Dy3Ni3P4 (I-43d)

The starting structure is that of La3Au3Sb4 (I-43d), with La replaced by Dy, Au replaced by Ni, and Sb replaced by P.

VASP relaxed the atoms and the lattice in PBE, with PBE PAW potentials (P, Ni_pv, Dy_3), a 520 eV cutoff, Gaussian smearing of 0.1 eV and 4×4×4 k-points along the computed cell's own vectors. The spins are collinear and spin–orbit coupling is left out, so no moment has an orbital part. An atom's moment is the part within a sphere round it, so the atoms' moments needn't add up to the cell's.

Computing times, on virtual CPUs of a shared Intel Xeon server
Method | k-points | Work | Runs | Total CPU time
PBE (VASP) | 4×4×4 | 1 cell of 20 atoms, relaxed | 4 | 2 h
A total includes any relaxation, mostly from another method's geometry, and further runs for band edges, spin states, other properties or references, whose cells and meshes can differ.

A machine-learned potential finds that the relaxed structure, once disturbed, distorts and gains about 8 meV per atom or more. The 4f electrons of Dy are frozen in the core, as in Dy³⁺, so no computed moment includes theirs. By Hund's rules the free ion has 10 μB, from spin and orbit together, and a crystal's field can lower that. The PBE formation energy is against the pure elements, each relaxed by the same method, and has no fitted corrections. In a test on known compounds, such values lay typically 0.05 eV per atom from measured enthalpies, and over 0.18 in one case of ten. It doesn't show whether the crystal is stable against other compounds.

The crystal is cubic, I-43d (No. 220), with a = 8.796 Å. These and the sites are of the conventional cell, and the computed one has 20 atoms.

Element | Site | Position | Spin moment in PBE, without the 4f electrons of Dy (μB)
P | 16c | 0.1858, 0.1858, 0.1858 | 0.00
Ni | 12a | 0, 1/4, 0.3750 | 0.00
Dy | 12b | 0, 1/4, 0.8750 | 0.00

Property | Method and value
Net spin moment of the 20-atom cell, without the 4f electrons of Dy | PBE gives 0.00 μB
Formation energy | PBE gives −0.968 eV/atom
Volume | PBE gives 17.01 Å³ per atom

In PBE the state given has no atom with a moment of 0.1 μB or more, and no gap or one of under 0.1 eV. Its spins started with sizes of 1.5 μB on Ni. The crystal was first relaxed from a start with parallel spins, and two other patterns of signs were then tried at that geometry. Both ended with much the same moments as the first. An order that wasn't tried may lie lower. The relaxation kept the symmetry of the atoms and their starting spins. Any distortions of under 0.02 Å were then averaged out.